YLuIn2O6 (P-3m1)

YLuIn2O6 was built from YLuSc2O6 (P-3m1; itself made from YAlO3 by substitution) by replacing Sc by In.

Method
The geometry is from HSE06 (VASP, 520 eV cutoff) under symmetry constraints. Values from r2SCAN (VASP) and the machine-learned potential MACE-MPA-0 follow a separate relaxation.

Computing times, on virtual CPUs of a shared Intel Xeon server
Method | k-points | One run
HSE06 (VASP) | 6×6×2 | 45 min on 16 CPUs
r2SCAN (VASP) | 8×8×2 | 3.9 min on 1 CPU
r2SCAN+rVV10 (VASP) | 8×8×2 | 12 min on 1 CPU
CAM-B3LYP (VASP) | 4×4×1 | 8.9 min on 4 CPUs
HSE06+BSE (VASP) | 8×8×2 | 20 min on 16 CPUs
MACE-MPA-0 | n/a | under 1 s on 1 CPU
One run is the wall time to compute the 10-atom cell from scratch, at fixed geometry with those k-points, plus any analysis of its bands, orbitals and charges, which differs between methods. Semilocal runs correct the energies, forces and stresses of HSE06 (VASP) for a coarse k-mesh, and a single run's time leaves them out. The time of a method with +BSE in its name includes its semilocal bands and screening, but not the run whose gap it borrows.

A machine-learned potential finds that this structure, once disturbed, distorts and gains at least 24 meV per atom. The HSE06 k-mesh is coarse, which can put its gap about 0.05 eV off.

Structure
The crystal is trigonal, P-3m1 (No. 164), with a = 3.610 Å, c = 12.381 Å. Its sites are O 2d (1/3, 2/3, 0.0779), 2d (1/3, 2/3, 0.4203), 2c (0, 0, 0.2489); In 2d (1/3, 2/3, 0.2490); Y 1b (0, 0, 1/2); Lu 1a (0, 0, 0). Y has 6 O at 2.31 Å; Lu has 6 O at 2.30 Å; In has 5 O at 2.08 to 2.12 Å.

Stability
At 0 K, MACE-MPA-0 finds it unstable, with imaginary vibration at the zone centre (down to 58i cm⁻¹).

Properties
Property | Method and value
Band gap (eV) | HSE06 gives 3.49, r2SCAN gives 2.46
Formation energy (eV/atom) | HSE06 gives −2.687, r2SCAN gives −2.852, MACE-MPA-0 gives −2.719
Volume per atom (Å³) | HSE06 gives 13.97, r2SCAN gives 14.00, MACE-MPA-0 gives 14.30
Bulk modulus (GPa) | MACE-MPA-0 gives 156
Harmonic-mean electron mass (m_e) | r2SCAN gives 0.333

In HSE06 the gap is indirect; the conduction edge is mainly In s and O s. CAM-B3LYP typically makes a semiconductor's gap 2.5 eV too wide. The hybrid CAM-B3LYP in the program VASP disagrees on the band gap, giving 6.54 eV. HLE16 in the program VASP disagrees on the harmonic-mean electron mass, giving 0.425 m_e. Excitons were added by the Bethe-Salpeter equation (HSE06+BSE, in VASP), on r2SCAN bands moved rigidly to the gap of HSE06. The equation's k-mesh and limited bands can put its refractive index 5% off, or 10% near the absorption edge. HSE06's gap is often 1 to 3 eV too narrow in a wide-gap crystal, and about 1 eV in a thin film, which puts the excitons too low by as much, and an index up to 15% too high. In HSE06+BSE, the mean refractive index at 589 nm is 2.10.